Relaxed structures: CrW2CN2

A uniaxial stress strained CrW2CN2 along [100]. Positive strain is tensile. Indices refer to the conventional cell of the ordered crystal (Amm2). The atoms and the rest of the lattice relaxed, so that the only stress is the imposed one.

CrW2CN2 (Amm2), relaxed in PBEsol (VASP):
{"group": "Amm2", "cell": {"a": 2.762, "b": 2.828, "c": 14.569}, "sites": [["C", "2a", 0, 0, 0.889], ["Cr", "2b", 0.5, 0, 0.6683], ["N", "2a", 0, 0, 0.2179], ["N", "2a", 0, 0, 0.5595], ["W", "2b", 0.5, 0, 0.0028], ["W", "2b", 0.5, 0, 0.3291]]}

CrW2CN2 (Amm2), relaxed in r2SCAN (VASP):
{"group": "Amm2", "cell": {"a": 2.769, "b": 2.837, "c": 14.632}, "sites": [["C", "2a", 0, 0, 0.8889], ["Cr", "2b", 0.5, 0, 0.6687], ["N", "2a", 0, 0, 0.2184], ["N", "2a", 0, 0, 0.5589], ["W", "2b", 0.5, 0, 0.0023], ["W", "2b", 0.5, 0, 0.3294]]}

CrW2CN2 (Amm2), relaxed in PBE (CP2K):
{"group": "Amm2", "cell": {"a": 2.779, "b": 2.847, "c": 14.683}, "sites": [["C", "2a", 0, 0, 0.8889], ["Cr", "2b", 0.5, 0, 0.6688], ["N", "2a", 0, 0, 0.2191], ["N", "2a", 0, 0, 0.5582], ["W", "2b", 0.5, 0, 0.0022], ["W", "2b", 0.5, 0, 0.3295]]}

CrW2CN2 (Amm2), -1% uniaxial strain along [100], relaxed in PBEsol (VASP):
{"group": "Amm2", "cell": {"a": 2.734, "b": 2.834, "c": 14.601}, "sites": [["C", "2a", 0, 0, 0.889], ["Cr", "2b", 0.5, 0, 0.6683], ["N", "2a", 0, 0, 0.2177], ["N", "2a", 0, 0, 0.5597], ["W", "2b", 0.5, 0, 0.0028], ["W", "2b", 0.5, 0, 0.3291]]}

CrW2CN2 (Amm2), -1% uniaxial strain along [100], relaxed in PBE (CP2K):
{"group": "Amm2", "cell": {"a": 2.751, "b": 2.853, "c": 14.712}, "sites": [["C", "2a", 0, 0, 0.8889], ["Cr", "2b", 0.5, 0, 0.6688], ["N", "2a", 0, 0, 0.2189], ["N", "2a", 0, 0, 0.5583], ["W", "2b", 0.5, 0, 0.0022], ["W", "2b", 0.5, 0, 0.3295]]}

CrW2CN2 (Amm2), -0.5% uniaxial strain along [100], relaxed in PBEsol (VASP):
{"group": "Amm2", "cell": {"a": 2.748, "b": 2.831, "c": 14.584}, "sites": [["C", "2a", 0, 0, 0.889], ["Cr", "2b", 0.5, 0, 0.6683], ["N", "2a", 0, 0, 0.2178], ["N", "2a", 0, 0, 0.5596], ["W", "2b", 0.5, 0, 0.0028], ["W", "2b", 0.5, 0, 0.3291]]}

CrW2CN2 (Amm2), -0.5% uniaxial strain along [100], relaxed in PBE (CP2K):
{"group": "Amm2", "cell": {"a": 2.765, "b": 2.85, "c": 14.697}, "sites": [["C", "2a", 0, 0, 0.8889], ["Cr", "2b", 0.5, 0, 0.6688], ["N", "2a", 0, 0, 0.219], ["N", "2a", 0, 0, 0.5583], ["W", "2b", 0.5, 0, 0.0022], ["W", "2b", 0.5, 0, 0.3295]]}

CrW2CN2 (Amm2), +0.5% uniaxial strain along [100], relaxed in PBEsol (VASP):
{"group": "Amm2", "cell": {"a": 2.776, "b": 2.826, "c": 14.554}, "sites": [["C", "2a", 0, 0, 0.889], ["Cr", "2b", 0.5, 0, 0.6683], ["N", "2a", 0, 0, 0.218], ["N", "2a", 0, 0, 0.5594], ["W", "2b", 0.5, 0, 0.0028], ["W", "2b", 0.5, 0, 0.3291]]}

CrW2CN2 (Amm2), +0.5% uniaxial strain along [100], relaxed in PBE (CP2K):
{"group": "Amm2", "cell": {"a": 2.793, "b": 2.845, "c": 14.668}, "sites": [["C", "2a", 0, 0, 0.8889], ["Cr", "2b", 0.5, 0, 0.6688], ["N", "2a", 0, 0, 0.2192], ["N", "2a", 0, 0, 0.5581], ["W", "2b", 0.5, 0, 0.0022], ["W", "2b", 0.5, 0, 0.3294]]}

CrW2CN2 (Amm2), +1% uniaxial strain along [100], relaxed in PBEsol (VASP):
{"group": "Amm2", "cell": {"a": 2.789, "b": 2.823, "c": 14.54}, "sites": [["C", "2a", 0, 0, 0.889], ["Cr", "2b", 0.5, 0, 0.6684], ["N", "2a", 0, 0, 0.218], ["N", "2a", 0, 0, 0.5593], ["W", "2b", 0.5, 0, 0.0028], ["W", "2b", 0.5, 0, 0.3291]]}

CrW2CN2 (Amm2), +1% uniaxial strain along [100], relaxed in r2SCAN (VASP):
{"group": "Amm2", "cell": {"a": 2.797, "b": 2.832, "c": 14.601}, "sites": [["C", "2a", 0, 0, 0.8889], ["Cr", "2b", 0.5, 0, 0.6687], ["N", "2a", 0, 0, 0.2185], ["N", "2a", 0, 0, 0.5587], ["W", "2b", 0.5, 0, 0.0024], ["W", "2b", 0.5, 0, 0.3294]]}

CrW2CN2 (Amm2), +1% uniaxial strain along [100], relaxed in PBE (CP2K):
{"group": "Amm2", "cell": {"a": 2.807, "b": 2.842, "c": 14.654}, "sites": [["C", "2a", 0, 0, 0.8889], ["Cr", "2b", 0.5, 0, 0.6688], ["N", "2a", 0, 0, 0.2192], ["N", "2a", 0, 0, 0.558], ["W", "2b", 0.5, 0, 0.0022], ["W", "2b", 0.5, 0, 0.3294]]}

CrW2CN2 (Amm2), +1% uniaxial strain along [100], other dimensions held, relaxed in PBEsol (VASP):
{"group": "Amm2", "cell": {"a": 2.789, "b": 2.828, "c": 14.569}, "sites": [["C", "2a", 0, 0, 0.889], ["Cr", "2b", 0.5, 0, 0.6684], ["N", "2a", 0, 0, 0.2181], ["N", "2a", 0, 0, 0.5592], ["W", "2b", 0.5, 0, 0.0028], ["W", "2b", 0.5, 0, 0.3291]]}

CrW2CN2 (Amm2), +1% uniaxial strain along [100], other dimensions held, relaxed in PBE (CP2K):
{"group": "Amm2", "cell": {"a": 2.807, "b": 2.848, "c": 14.682}, "sites": [["C", "2a", 0, 0, 0.8889], ["Cr", "2b", 0.5, 0, 0.6689], ["N", "2a", 0, 0, 0.2193], ["N", "2a", 0, 0, 0.558], ["W", "2b", 0.5, 0, 0.0022], ["W", "2b", 0.5, 0, 0.3295]]}
